Relaxed structures: Ge6S3SeTe2

One point defect at a time was put into Ge6S3SeTe2: Se vacancy; Te-on-Se antisite. The perfect cell has 48 atoms. Its lattice was held, and the atoms relaxed.

A neutral Se vacancy in Ge6S3SeTe2 (Pm), 48-atom cell, relaxed in PBEsol:
47
Lattice="6.9325 -7.8452 0.0408 6.9325 7.8452 0.0408 -6.8754 0 9.739" pbc="T T T"
Te 1.126 -1.961 1.632
Te 8.096 -1.961 1.642
Te 4.688 -3.95 1.695
Te 4.688 0.027 1.695
Te 8.135 1.93 1.724
Te 1.202 1.992 1.683
Te 4.715 4.017 1.835
Te 11.648 -0.095 1.875
Ge 2.404 -4.018 3.302
Ge 2.404 0.096 3.302
Ge 5.75 -5.923 3.418
Ge 5.703 -1.961 3.404
Ge 9.319 -0.23 3.398
Ge 5.75 2.001 3.418
Ge 2.387 4.153 3.357
Ge 4.484 5.884 3.917
Se 3.587 -5.848 5.086
S 0.124 -4.007 5.111
Se 3.607 -1.961 5.084
S 0.124 0.085 5.111
Se 3.587 1.926 5.086
S -0.016 3.946 5.15
S 6.917 -0.024 5.191
Ge 1.087 -1.961 6.442
Ge -1.992 0 6.375
Ge 4.94 3.922 6.416
Ge 0.995 5.884 6.422
Ge 1.043 -5.883 6.453
Ge 4.748 -3.926 6.491
Ge 4.748 0.004 6.491
Ge 1.043 1.96 6.453
S -1.124 1.706 7.962
S 5.808 2.217 8.003
S -0.916 -1.961 8.088
S 6.173 -1.961 8.145
S 2.316 -3.893 8.178
S -4.524 0.028 8.228
S 2.316 -0.03 8.178
S 2.408 3.895 8.268
Ge 0.071 -3.914 9.37
Ge 0.071 -0.008 9.37
Ge 3.311 -1.961 9.456
Ge -3.569 1.937 9.477
Ge 3.363 1.986 9.518
Ge 0.261 3.982 9.516
Ge 0.261 7.786 9.516
Ge -3.568 -1.961 9.57

A neutral Te-on-Se antisite in Ge6S3SeTe2 (Pm), 48-atom cell, relaxed in PBEsol:
48
Lattice="6.9325 -7.8452 0.0408 6.9325 7.8452 0.0408 -6.8754 0 9.739" pbc="T T T"
Te 1.24 -1.961 1.648
Te 1.185 1.93 1.641
Te 4.672 -3.924 1.713
Te 8.13 -1.961 1.723
Te 4.672 0.002 1.713
Te 8.118 1.992 1.681
Te 4.663 3.917 1.712
Te 11.595 0.006 1.753
Ge 2.354 -3.92 3.299
Ge 2.354 -0.003 3.299
Ge 9.254 0.028 3.32
Ge 2.322 3.895 3.279
Ge 5.765 5.884 3.338
Ge 5.715 -5.88 3.408
Ge 5.716 -1.961 3.405
Ge 5.715 1.958 3.408
Se 3.615 -5.869 5.109
Se 3.598 -1.961 5.101
Se 3.615 1.946 5.109
Te 3.535 5.884 5.121
S 0.023 -3.944 5.174
S 0.023 0.021 5.174
S 6.949 -0.012 5.203
S 0.016 3.935 5.162
Ge 1.016 -5.903 6.487
Ge 4.736 -3.904 6.5
Ge 0.994 -1.961 6.483
Ge 4.736 -0.018 6.5
Ge -2.133 0.102 6.504
Ge 1.016 1.98 6.487
Ge 4.799 3.821 6.545
Ge 0.942 5.884 6.507
S 2.352 -3.923 8.203
S -0.938 -1.961 8.158
S 5.877 -1.961 8.236
S -4.591 -0.001 8.165
S 2.352 0.001 8.203
S 5.999 1.934 8.206
S -0.934 1.989 8.165
S 2.342 3.924 8.206
Ge 0.103 -3.92 9.432
Ge -3.566 -1.961 9.413
Ge 0.103 -0.003 9.432
Ge -3.597 1.948 9.439
Ge 0.071 3.93 9.441
Ge 3.382 -1.961 9.481
Ge 7.004 -0.007 9.482
Ge 3.335 1.974 9.48
